Relaxed structures: W3MoSe4Te4

One point defect at a time was put into W3MoSe4Te4: Se vacancy (next to 3 Mo); Se-on-Mo antisite; Mo-on-W antisite (next to 3 Se and 3 Te). The perfect cell has 48 atoms. Its lattice was held, and the atoms relaxed.

W3MoSe4Te4 (P-6m2), relaxed in r2SCAN+rVV10:
{"group": "P-6m2", "cell": {"a": 3.417, "c": 27.38}, "sites": [["Mo", "1a", 0, 0, 0], ["Se", "2g", 0, 0, 0.1762], ["Se", "2h", "1/3", "2/3", 0.0592], ["Te", "2g", 0, 0, 0.3029], ["Te", "2h", "1/3", "2/3", 0.4325], ["W", "1b", 0, 0, 0.5], ["W", "2h", "1/3", "2/3", 0.2351]]}

W3MoSe4Te4 (P-6m2), relaxed in rVV10:
{"group": "P-6m2", "cell": {"a": 3.473, "c": 27.459}, "sites": [["Mo", "1a", 0, 0, 0], ["Se", "2g", 0, 0, 0.1749], ["Se", "2h", "1/3", "2/3", 0.0601], ["Te", "2g", 0, 0, 0.3034], ["Te", "2h", "1/3", "2/3", 0.4315], ["W", "1b", 0, 0, 0.5], ["W", "2h", "1/3", "2/3", 0.2346]]}

A neutral Se vacancy (next to 3 Mo) in W3MoSe4Te4 (P-6m2), 48-atom cell, spin-polarized, relaxed in r2SCAN+rVV10:
{"group": "P3m1", "cell": {"a": 6.835, "c": 27.38}, "sites": [["Mo", "1b", "1/3", "2/3", 0.9999], ["Mo", "3d", 0.3315, 0.1657, 0.9994], ["Se", "1a", 0, 0, 0.0568], ["Se", "1b", "1/3", "2/3", 0.1758], ["Se", "1b", "1/3", "2/3", 0.8246], ["Se", "3d", 0.0023, 0.5012, 0.9406], ["Se", "3d", 0.3329, 0.1665, 0.8245], ["Se", "3d", 0.3331, 0.1666, 0.1758], ["Se", "3d", 0.503, 0.006, 0.0587], ["Te", "1a", 0, 0, 0.4327], ["Te", "1a", 0, 0, 0.5677], ["Te", "1b", "1/3", "2/3", 0.3025], ["Te", "1b", "1/3", "2/3", 0.6979], ["Te", "3d", 0, 0.5, 0.5677], ["Te", "3d", 0.3334, 0.1667, 0.3026], ["Te", "3d", 0.3335, 0.1667, 0.6978], ["Te", "3d", 0.5, 0, 0.4327], ["W", "1a", 0, 0, 0.2348], ["W", "1a", 0, 0, 0.7656], ["W", "1b", "1/3", "2/3", 0.5002], ["W", "3d", 0.3333, 0.1667, 0.5002], ["W", "3d", 0.5, 0, 0.7657], ["W", "3d", 0.5001, 0.0001, 0.2347]]}

A neutral Se vacancy (next to 3 Mo) in W3MoSe4Te4 (P-6m2), 48-atom cell, spin-polarized, relaxed in rVV10:
{"group": "P3m1", "cell": {"a": 6.947, "c": 27.459}, "sites": [["Mo", "1b", "1/3", "2/3", 0.0001], ["Mo", "3d", 0.3316, 0.1658, 0.9996], ["Se", "1a", 0, 0, 0.0577], ["Se", "1b", "1/3", "2/3", 0.1742], ["Se", "1b", "1/3", "2/3", 0.8261], ["Se", "3d", 0.0021, 0.501, 0.9399], ["Se", "3d", 0.3329, 0.1664, 0.8261], ["Se", "3d", 0.333, 0.1665, 0.1741], ["Se", "3d", 0.5029, 0.0057, 0.0596], ["Te", "1a", 0, 0, 0.4316], ["Te", "1a", 0, 0, 0.5687], ["Te", "1b", "1/3", "2/3", 0.3027], ["Te", "1b", "1/3", "2/3", 0.6976], ["Te", "3d", 0, 0.5, 0.5687], ["Te", "3d", 0.3334, 0.1667, 0.3028], ["Te", "3d", 0.3335, 0.1667, 0.6975], ["Te", "3d", 0.5, 0, 0.4316], ["W", "1a", 0, 0, 0.234], ["W", "1a", 0, 0, 0.7663], ["W", "1b", "1/3", "2/3", 0.5001], ["W", "3d", 0.3333, 0.1667, 0.5002], ["W", "3d", 0.5001, 0.0001, 0.7664], ["W", "3d", 0.5001, 0.0001, 0.2339]]}

A neutral Se-on-Mo antisite in W3MoSe4Te4 (P-6m2), 48-atom cell, spin-polarized, relaxed in r2SCAN+rVV10:
{"group": "Amm2", "cell": {"a": 27.38, "b": 6.835, "c": 11.838}, "sites": [["Mo", "2a", 0, 0, 0.5021], ["Mo", "4d", 0, 0.2389, 0.2557], ["Se", "2a", 0, 0, 0.9345], ["Se", "4c", 0.0584, 0, 0.6699], ["Se", "4c", 0.0592, 0, 0.1739], ["Se", "4c", 0.1756, 0, 0.002], ["Se", "4c", 0.1757, 0, 0.5018], ["Se", "8f", 0.062, 0.2292, 0.4183], ["Se", "8f", 0.1755, 0.2498, 0.2518], ["Te", "4c", 0.3022, 0, 0.5019], ["Te", "4c", 0.3023, 0, 0.0018], ["Te", "4c", 0.4325, 0, 0.6684], ["Te", "4c", 0.4325, 0, 0.1684], ["Te", "8f", 0.3023, 0.25, 0.2518], ["Te", "8f", 0.4325, 0.25, 0.4184], ["W", "2b", 0.5, 0, 0.0017], ["W", "2b", 0.5, 0, 0.5017], ["W", "4c", 0.2344, 0, 0.6688], ["W", "4c", 0.2344, 0, 0.1686], ["W", "4e", 0.5, 0.25, 0.7518], ["W", "8f", 0.2344, 0.2499, 0.9183]]}

A neutral Se-on-Mo antisite in W3MoSe4Te4 (P-6m2), 48-atom cell, spin-polarized, relaxed in rVV10:
{"group": "Amm2", "cell": {"a": 27.459, "b": 6.947, "c": 12.032}, "sites": [["Mo", "2a", 0, 0, 0.5033], ["Mo", "4d", 0, 0.2378, 0.256], ["Se", "2a", 0, 0, 0.934], ["Se", "4c", 0.0592, 0, 0.6707], ["Se", "4c", 0.0601, 0, 0.1736], ["Se", "4c", 0.1744, 0, 0.0019], ["Se", "4c", 0.1746, 0, 0.5019], ["Se", "8f", 0.0632, 0.2273, 0.4184], ["Se", "8f", 0.1744, 0.2498, 0.2516], ["Te", "4c", 0.3029, 0, 0.5018], ["Te", "4c", 0.303, 0, 0.0017], ["Te", "4c", 0.4315, 0, 0.6683], ["Te", "4c", 0.4315, 0, 0.1683], ["Te", "8f", 0.3031, 0.2499, 0.2518], ["Te", "8f", 0.4315, 0.25, 0.4183], ["W", "2b", 0.5, 0, 0.0016], ["W", "2b", 0.5, 0, 0.5017], ["W", "4c", 0.2342, 0, 0.1685], ["W", "4c", 0.2342, 0, 0.6688], ["W", "4e", 0.5, 0.25, 0.7517], ["W", "8f", 0.2342, 0.2498, 0.9182]]}

A neutral Mo-on-W antisite (next to 3 Se and 3 Te) in W3MoSe4Te4 (P-6m2), 48-atom cell, relaxed in r2SCAN+rVV10:
{"group": "P3m1", "cell": {"a": 6.835, "c": 27.38}, "sites": [["Mo", "1a", 0, 0, 0.2354], ["Mo", "1b", "1/3", "2/3", 0.0001], ["Mo", "3d", 0.3333, 0.1667, 0], ["Se", "1a", 0, 0, 0.0593], ["Se", "1a", 0, 0, 0.9408], ["Se", "1b", "1/3", "2/3", 0.1763], ["Se", "1b", "1/3", "2/3", 0.8238], ["Se", "3d", 0, 0.5, 0.9408], ["Se", "3d", 0.3333, 0.1667, 0.8238], ["Se", "3d", 0.3336, 0.1668, 0.1762], ["Se", "3d", 0.5, 0, 0.0593], ["Te", "1a", 0, 0, 0.4325], ["Te", "1a", 0, 0, 0.5675], ["Te", "1b", "1/3", "2/3", 0.3026], ["Te", "1b", "1/3", "2/3", 0.6971], ["Te", "3d", 0, 0.5, 0.4324], ["Te", "3d", 0.333, 0.1665, 0.303], ["Te", "3d", 0.3333, 0.1667, 0.6971], ["Te", "3d", 0.5, 0, 0.5675], ["W", "1a", 0, 0, 0.7649], ["W", "1b", "1/3", "2/3", 0.5], ["W", "3d", 0, 0.5, 0.7649], ["W", "3d", 0.3333, 0.1667, 0.5], ["W", "3d", 0.5008, 0.0015, 0.2349]]}

A neutral Mo-on-W antisite (next to 3 Se and 3 Te) in W3MoSe4Te4 (P-6m2), 48-atom cell, relaxed in rVV10:
{"group": "P3m1", "cell": {"a": 6.947, "c": 27.459}, "sites": [["Mo", "1a", 0, 0, 0.235], ["Mo", "1b", "1/3", "2/3", 0.0001], ["Mo", "3d", 0.3333, 0.1667, 0], ["Se", "1a", 0, 0, 0.0601], ["Se", "1a", 0, 0, 0.94], ["Se", "1b", "1/3", "2/3", 0.175], ["Se", "1b", "1/3", "2/3", 0.8252], ["Se", "3d", 0, 0.5, 0.94], ["Se", "3d", 0.3333, 0.1667, 0.8252], ["Se", "3d", 0.3334, 0.1667, 0.1749], ["Se", "3d", 0.5, 0, 0.0601], ["Te", "1a", 0, 0, 0.4315], ["Te", "1a", 0, 0, 0.5684], ["Te", "1b", "1/3", "2/3", 0.303], ["Te", "1b", "1/3", "2/3", 0.6966], ["Te", "3d", 0, 0.5, 0.4315], ["Te", "3d", 0.333, 0.1665, 0.3034], ["Te", "3d", 0.3333, "1/6", 0.6966], ["Te", "3d", 0.5, 0, 0.5684], ["W", "1a", 0, 0, 0.7654], ["W", "1b", "1/3", "2/3", 0.5], ["W", "3d", 0.3333, 0.1667, 0.5], ["W", "3d", 0.5, 0, 0.7654], ["W", "3d", 0.5008, 0.0016, 0.2345]]}
